Tetragonal TiNbCo4Al2 from first principles

The starting structure is that of TiCo3 (Pm-3m), with 1/3 of the Co replaced by Al and 1/2 of the Ti replaced by Nb in one ordered arrangement.

How was it computed?
PBE: plane-wave DFT (Quantum ESPRESSO), gave the structure
PET-OMat-S: machine-learned potential, relaxed for itself

Computing times, on virtual CPUs of a shared server
Method | k-points | One run
PBE (Quantum ESPRESSO) | 10×10×4 | 2.8 min on 8 CPUs
PET-OMat-S | n/a | under 1 s on 1 CPU
One run is the wall time to compute the 8-atom cell from scratch, at fixed geometry with those k-points, plus any analysis of its bands, orbitals and charges, which differs between methods.

The density of states is a broadened average over interpolated bands, and can be 20% or more from the value at the Fermi level itself. The properties listed below are for a state with no moment on Co. The k-mesh alone can make changes of about 3% in the density of states, so its trend here is hardly resolved. A review of the runs doubts the density of states, as the average over energy may be far from the value at the Fermi level itself, and can even change the other way.

Where are the atoms?
data_TiNbCo4Al2
_symmetry_space_group_name_H-M 'P-4m2'
_symmetry_Int_Tables_number 115
_cell_length_a 3.564
_cell_length_b 3.564
_cell_length_c 8.109
_cell_angle_alpha 90
_cell_angle_beta 90
_cell_angle_gamma 90
loop_
_atom_site_label
_atom_site_fract_x
_atom_site_fract_y
_atom_site_fract_z
Al1 0.5 0 0.2556
Ti1 0 0 0.5
Co1 0.5 0.5 0
Co2 0 0.5 0.2492
Co3 0.5 0.5 0.5
Nb1 0 0 0

What does the calculation predict?
Method | Formation energy (eV/atom) | Volume per atom (Å³) | Bulk modulus (GPa) | Density of states at E_F (states/eV per atom)
PBE | −0.294 | 12.88 | n/a | 0.91
PET-OMat-S | −0.297 | 12.93 | 176 | n/a

It has no band gap in PBE.

What is known of its stability?
At 0 K, PET-OMat-S finds it unstable, with imaginary vibration in a supercell of 32 atoms (down to 66i cm⁻¹).